Trigonal NaCuCl2 from first principles

This crystal was modelled from LiCuCl2 (P3m1; itself made from CuCl by substitution) by replacing Li by Na.

Method
PBE: plane-wave DFT (our DFT code), gave the structure
HSE06: hybrid DFT (VASP), at the PBE geometry
PET-OMAD-S+D3(BJ): machine-learned potential, relaxed for itself
r2SCAN+D3(BJ): meta-GGA DFT (our DFT code), relaxed for itself

Computing times, on virtual CPUs of a shared Intel Xeon (Granite Rapids) server
Method | k-points | One run
PBE (our DFT code) | 8×8×4 | 25 s on 1 CPU
r2SCAN+D3(BJ) (our DFT code) | 8×8×4 | 19 s on 1 CPU
HSE06 (VASP) | 5×5×2 | not given
PET-OMAD-S+D3(BJ) | n/a | under 1 s on 1 CPU
One run is the wall time to compute the 4-atom cell from scratch, at fixed geometry with those k-points, plus any analysis of its bands, orbitals and charges, which differs between methods.

Structure
data_NaCuCl2
_symmetry_space_group_name_H-M 'P3m1'
_symmetry_Int_Tables_number 156
_cell_length_a 4.05
_cell_length_b 4.05
_cell_length_c 6.846
_cell_angle_alpha 90
_cell_angle_beta 90
_cell_angle_gamma 120
loop_
_atom_site_label
_atom_site_fract_x
_atom_site_fract_y
_atom_site_fract_z
Na1 0.3333 0.6667 0.6336
Cl1 0 0 0.4647
Cl2 0.3333 0.6667 0.0286
Cu1 0 0 0.1231

Na has 4 Cl at 2.61 to 2.70 Å; Cu has 4 Cl at 2.34 to 2.43 Å.

Properties
Property | Method and value
Band gap (eV) | PBE gives 0.99, HSE06 gives 2.81, r2SCAN+D3(BJ) gives 1.42
Formation energy (eV/atom) | PBE gives −1.058, PET-OMAD-S+D3(BJ) gives −1.044, r2SCAN+D3(BJ) gives −1.242
Volume per atom (Å³) | PBE gives 24.32, PET-OMAD-S+D3(BJ) gives 21.78, r2SCAN+D3(BJ) gives 22.83
Bulk modulus (GPa) | PBE gives 27
Harmonic-mean electron mass (m_e) | PBE gives 0.335, r2SCAN+D3(BJ) gives 0.351
Shear modulus (GPa) | PBE gives 3

In PBE the gap is direct; the valence edge is mainly Cu d; the conduction edge is mainly Cu s and Na s.

Stability
At 0 K, PBE finds no imaginary vibration at the zone centre, though PET-OMAD-S+D3(BJ) finds it unstable against strain.